Relaxed structures: Sc3ZnO

In Sc3ZnO, a fraction x of the O atoms was replaced by C. Every composition used one cell of 10 atoms with 2 of these sites, and the atoms and the lattice relaxed.

Sc3ZnO (Pm-3m), relaxed in AM05 (Quantum ESPRESSO):
{"group": "Pm-3m", "cell": {"a": 4.316}, "sites": [["O", "1b", 0.5, 0.5, 0.5], ["Sc", "3c", 0, 0.5, 0.5], ["Zn", "1a", 0, 0, 0]]}

Sc3ZnO (Pm-3m), relaxed in HSEsol (our DFT code):
{"group": "Pm-3m", "cell": {"a": 4.312}, "sites": [["O", "1b", 0.5, 0.5, 0.5], ["Sc", "3c", 0, 0.5, 0.5], ["Zn", "1a", 0, 0, 0]]}

Sc6Zn2CO (Fm-3m), unstable to distortion according to a learned potential, relaxed in PBEsol (our DFT code):
{"group": "Fm-3m", "cell": {"a": 8.769}, "sites": [["C", "4a", 0, 0, 0], ["O", "4b", 0, 0, 0.5], ["Sc", "24e", 0, 0, 0.2489], ["Zn", "8c", 0.25, 0.25, 0.25]]}

Sc6Zn2CO (Fm-3m), unstable to distortion according to a learned potential, relaxed in AM05 (Quantum ESPRESSO):
{"group": "Fm-3m", "cell": {"a": 8.777}, "sites": [["C", "4a", 0, 0, 0], ["O", "4b", 0, 0, 0.5], ["Sc", "24e", 0, 0, 0.2487], ["Zn", "8c", 0.25, 0.25, 0.25]]}

Sc6Zn2CO (Fm-3m), unstable to distortion according to a learned potential, relaxed in MS0 (VASP):
{"group": "Fm-3m", "cell": {"a": 8.889}, "sites": [["C", "4a", 0, 0, 0], ["O", "4b", 0, 0, 0.5], ["Sc", "24e", 0, 0, 0.2491], ["Zn", "8c", 0.25, 0.25, 0.25]]}

Sc6Zn2CO (Fm-3m), unstable to distortion according to a learned potential, relaxed in HSE06 (our DFT code):
{"group": "Fm-3m", "cell": {"a": 8.855}, "sites": [["C", "4a", 0, 0, 0], ["O", "4b", 0, 0, 0.5], ["Sc", "24e", 0, 0, 0.2486], ["Zn", "8c", 0.25, 0.25, 0.25]]}

Sc6Zn2CO (Fm-3m), unstable to distortion according to a learned potential, relaxed in HSEsol (our DFT code):
{"group": "Fm-3m", "cell": {"a": 8.778}, "sites": [["C", "4a", 0, 0, 0], ["O", "4b", 0, 0, 0.5], ["Sc", "24e", 0, 0, 0.2489], ["Zn", "8c", 0.25, 0.25, 0.25]]}

Sc3ZnC (Pm-3m), relaxed in r2SCAN (our DFT code):
{"group": "Pm-3m", "cell": {"a": 4.494}, "sites": [["C", "1b", 0.5, 0.5, 0.5], ["Sc", "3c", 0, 0.5, 0.5], ["Zn", "1a", 0, 0, 0]]}

Sc3ZnC (Pm-3m), relaxed in AM05 (Quantum ESPRESSO):
{"group": "Pm-3m", "cell": {"a": 4.459}, "sites": [["C", "1b", 0.5, 0.5, 0.5], ["Sc", "3c", 0, 0.5, 0.5], ["Zn", "1a", 0, 0, 0]]}

Sc3ZnC (Pm-3m), relaxed in MS0 (VASP):
{"group": "Pm-3m", "cell": {"a": 4.519}, "sites": [["C", "1b", 0.5, 0.5, 0.5], ["Sc", "3c", 0, 0.5, 0.5], ["Zn", "1a", 0, 0, 0]]}

Sc3ZnC (Pm-3m), relaxed in HSE06 (our DFT code):
{"group": "Pm-3m", "cell": {"a": 4.503}, "sites": [["C", "1b", 0.5, 0.5, 0.5], ["Sc", "3c", 0, 0.5, 0.5], ["Zn", "1a", 0, 0, 0]]}

Sc3ZnC (Pm-3m), relaxed in HSEsol (our DFT code):
{"group": "Pm-3m", "cell": {"a": 4.467}, "sites": [["C", "1b", 0.5, 0.5, 0.5], ["Sc", "3c", 0, 0.5, 0.5], ["Zn", "1a", 0, 0, 0]]}
